AlLa2Y (I-4m2)

AlLa2Y was derived from MgLa2Y (I-4m2) by replacing Mg by Al.

We optimised the atoms and lattice with plane-wave r2SCAN in our DFT code, keeping the symmetry. For comparison we relaxed it with the hybrid HSE06 (our DFT code).

Computing times, on virtual CPUs of a shared AMD EPYC server
Method | k-points | One run
r2SCAN (our DFT code) | 11×11×11 | 88 s on 1 CPU
mBEEF (VASP) | 11×11×11 | not given
r2SCAN+SOC (our DFT code) | 11×11×11 | 2.5 min on 1 CPU
HISS (our DFT code) | 9×9×9 | 37 s on 8 CPUs
HSE06 (our DFT code) | 9×9×9 | 33 s on 8 CPUs
One run is the wall time to compute the 4-atom cell from scratch, at fixed geometry with those k-points, plus any analysis of its bands, orbitals and charges, which differs between methods.

A machine-learned potential finds that this structure, once disturbed, distorts and gains at least 52 meV per atom. The plasma energy is the unscreened one, from the bands' slopes on the Fermi surface, which was sampled on a fine grid of its own, and not on the k-mesh. It is not the plasmon's energy, which is shifted by transitions between bands. Among metals that have been measured, Drude fits to optical data mostly come within 10% of such values for simple and noble metals. They are up to about 40% lower for transition metals and their compounds, and lower still for strongly correlated ones. The mean over directions is a root mean square. The product ρλ of resistivity and mean free path follows from the Fermi surface alone, which was sampled on a fine grid of its own, and not on the k-mesh. It assumes one mean free path λ for all electrons, and gives neither ρ nor λ by itself. The smaller it is, the less resistivity a thin film's or wire's surfaces add. As a guide to real films it is rough: among metals that have been measured, fits to resistivity against thickness match it for some, and are larger for most, at times tenfold. The mean over directions is a harmonic one. HSE06 tends to make a metal's bands too wide and its moments too large, so a GGA is often nearer to measurement.

The crystal is tetragonal (I-4m2). Its primitive cell in extended XYZ format, in Å:
4
Lattice="-2.4393 2.4393 4.9984 2.4393 -2.4393 4.9984 2.4393 2.4393 -4.9984" pbc="T T T"
Al 0 2.439 2.499
Y 0 0 4.998
La 0 0 0
La 2.439 0 2.499

Method | Formation energy (eV/atom) | Volume per atom (Å³) | Drude plasma energy (mean over directions), in eV | Resistivity times mean free path, ρλ (mean over directions), in 10⁻¹⁶ Ω m²
r2SCAN | −0.161 | 29.74 | 3.37 | 14.1
HSE06 | −0.153 | 30.15 | n/a | n/a

It has no band gap in r2SCAN, and the states at the Fermi level are mainly La d and Y d. It has none in HISS or HSE06 either.

At 0 K, r2SCAN finds it unstable, with imaginary vibration at the zone centre (down to 43i cm⁻¹).